K2NaNiAs2 (Ibam)

The starting structure is that of K2NaAlAs2 (Ibam), with Al replaced by Ni.

Method
VASP relaxed the atoms and the lattice in PBE, with PBE PAW potentials (Na_pv, K_sv, Ni_pv, As), a 520 eV cutoff, Gaussian smearing of 0.1 eV and 4×4×4 k-points along the computed cell's own vectors. The spins are collinear and spin–orbit coupling is left out, so no moment has an orbital part. An atom's moment is the part within a sphere round it, so the atoms' moments needn't add up to the cell's.

Computing times, on virtual CPUs of a shared Intel Xeon server
Method | k-points | Work | Runs | Total CPU time
PBE (VASP) | 4×4×4 | 1 cell of 12 atoms, relaxed | 8 | 9.3 h
A total includes any relaxation, mostly from another method's geometry, and further runs for band edges, spin states, other properties or references, whose cells and meshes can differ.

The PBE formation energy is against the pure elements, each relaxed by the same method, and has no fitted corrections. In a test on known compounds, such values lay typically 0.05 eV per atom from measured enthalpies, and over 0.18 in one case of ten. It doesn't show whether the crystal is stable against other compounds.

Structure
The crystal is orthorhombic, Ibam (No. 72), with a = 6.910 Å, b = 14.531 Å, c = 6.426 Å. These and the sites are of the conventional cell, and the computed one has 12 atoms.

Element | Site | Position | Spin moment in PBE (μB)
Na | 4b | 0, 1/2, 1/4 | 0.00
K | 8j | 0.2518, 0.3259, 0 | 0.00
Ni | 4a | 0, 0, 1/4 | 0.00
As | 8j | 0.1838, 0.0838, 0 | 0.00

Results
Property | Method and value
Net spin moment of the 12-atom cell | PBE gives 0.00 μB
Formation energy | PBE gives −0.308 eV/atom
Volume | PBE gives 26.88 Å³ per atom

In PBE the state given has no atom with a moment of 0.1 μB or more, and no gap or one of under 0.1 eV. Its spins started with sizes of 1.5 μB on Ni. The crystal was first relaxed from a start with parallel spins, and two other patterns of signs were then tried at that geometry. Both ended with much the same moments as the first. An order that wasn't tried may lie lower. The relaxation kept the symmetry of the atoms and their starting spins. Any distortions of under 0.02 Å were then averaged out.